Crystal record: W2AlSb3 (P-4m2)

This crystal was built from Nb2AlSb3 (P-4m2) by replacing Nb by W.

r2SCAN: meta-GGA DFT (our DFT code), gave the structure
PBEsol: plane-wave DFT (our DFT code), relaxed for itself

Computing times, on virtual CPUs of a shared AMD EPYC server
Method | k-points | One run
r2SCAN (our DFT code) | 10×10×5 | 58 s on 1 CPU
PBEsol (our DFT code) | 10×10×5 | 40 s on 1 CPU
TASK (VASP) | 10×10×5 | not given
rSCAN (VASP) | 10×10×5 | not given
HISS (our DFT code) | 8×8×4 | 70 s on 4 CPUs
HSE06 (our DFT code) | 8×8×4 | 60 s on 4 CPUs
One run is the wall time to compute the 6-atom cell from scratch, at fixed geometry with those k-points, plus any analysis of its bands, orbitals and charges, which differs between methods.

A machine-learned potential finds that this structure, once disturbed, distorts and gains at least 28 meV per atom. The plasma energy is the unscreened one, from the bands' slopes on the Fermi surface, which was sampled on a fine grid of its own, and not on the k-mesh. It is not the plasmon's energy, which is shifted by transitions between bands. Among metals that have been measured, Drude fits to optical data mostly come within 10% of such values for simple and noble metals. They are up to about 40% lower for transition metals and their compounds, and lower still for strongly correlated ones. The mean over directions is a root mean square. Spin-orbit coupling can matter with W: in tests on metals with 5d elements, it lowered the plasma energy by 5% typically and 17% at most. The product ρλ of resistivity and mean free path follows from the Fermi surface alone, which was sampled on a fine grid of its own, and not on the k-mesh. It assumes one mean free path λ for all electrons, and gives neither ρ nor λ by itself. The smaller it is, the less resistivity a thin film's or wire's surfaces add. As a guide to real films it is rough: among metals that have been measured, fits to resistivity against thickness match it for some, and are larger for most, at times tenfold. The mean over directions is a harmonic one, and can be far from the value in any one direction: here the values in the basal plane and along c differ by a factor of up to 2.2. Spin-orbit coupling can matter with W: in tests on W and Pt, it raised ρλ by 10 to 25%.

The crystal is tetragonal (P-4m2). Its primitive cell in JSON:
{"lattice_angstrom": [[3.8484, 0.0, 0.0], [0.0, 3.8484, 0.0], [0.0, 0.0, 7.9411]], "species": ["Al", "W", "W", "Sb", "Sb", "Sb"], "fractional": [[0.0, 0.0, 0.0], [0.0, 0.5, 0.2503], [0.5, 0.0, 0.7497], [0.5, 0.5, 0.0], [0.0, 0.5, 0.6202], [0.5, 0.0, 0.3798]]}

At 0 K, PBEsol finds it unstable against strain. In r2SCAN it is unstable against its elements.

Property | Method and value
Formation energy (eV/atom) | r2SCAN gives 0.363, PBEsol gives 0.296
Volume per atom (Å³) | r2SCAN gives 19.60, PBEsol gives 19.26
Drude plasma energy (mean over directions), in eV | r2SCAN gives 2.99, PBEsol gives 3.06
Resistivity times mean free path, ρλ (mean over directions), in 10⁻¹⁶ Ω m² | r2SCAN gives 18.5, PBEsol gives 17.4

It has no band gap in r2SCAN, and the states at the Fermi level are mainly W d. It has none in HISS or HSE06 either.